Computed properties of ZrTi3Si4 (Pmm2)

The starting structure is that of TiSi (Pmm2), with 1/4 of the Ti replaced by Zr in one ordered arrangement.

How was it computed?
PBE: plane-wave DFT (VASP), gave the structure
PET-OMAD-S: machine-learned potential, relaxed for itself

Computing times, on virtual CPUs of a shared server
Method | k-points | One run
PBE (VASP) | 11×6×9 | 4.4 min on 1 CPU
MS2 (VASP) | 11×6×9 | 12 min on 2 CPUs
PET-OMAD-S | n/a | under 1 s on 1 CPU
One run is the wall time to compute the 8-atom cell from scratch, at fixed geometry with those k-points, plus any analysis of its bands, orbitals and charges, which differs between methods.

A machine-learned potential finds that this structure, once disturbed, distorts and gains at least 265 meV per atom. The density of states is a broadened average over interpolated bands, and can be 20% or more from the value at the Fermi level itself. A review of the runs doubts the volume per atom, formation energy and density of states from LDA (SIESTA), as this method may have relaxed the cell to another structure than the given one.

What does the calculation predict?
Property | PBE | PET-OMAD-S
Formation energy (eV/atom) | −0.515 | −0.602
Volume per atom (Å³) | 15.77 | 15.15
Density of states at E_F (states/eV per atom) | 0.48 | n/a

It has no band gap in PBE, and the states at the Fermi level are mainly Ti d.

What is known of its stability?
At 0 K, PET-OMAD-S finds it unstable against strain. Local-orbital LDA in the program SIESTA relaxes the crystal into a higher symmetry, or very nearly so.

Where are the atoms?
Orthorhombic, Pmm2 (No. 25), with a = 3.681 Å, b = 7.497 Å, c = 4.572 Å
Si 2g (0, 0.236, 0.598), 2h (1/2, 0.247, 0.016)
Ti 1b (0, 1/2, 0.998), 1c (1/2, 0, 0.586), 1a (0, 0, 0.100)
Zr 1d (1/2, 1/2, 0.494)